Relaxed structures: TiAl

In TiAl, every Ti atom was replaced by Cu or Ta. Each began in the structure of TiAl, and the atoms and the lattice relaxed within its symmetry.

CuAl (P4/mmm), held on the lattice of TiAl, relaxed in PBEsol (Quantum ESPRESSO):
{"group": "P4/mmm", "cell": {"a": 2.796, "c": 4.029}, "sites": [["Al", "1a", 0, 0, 0], ["Cu", "1d", 0.5, 0.5, 0.5]]}
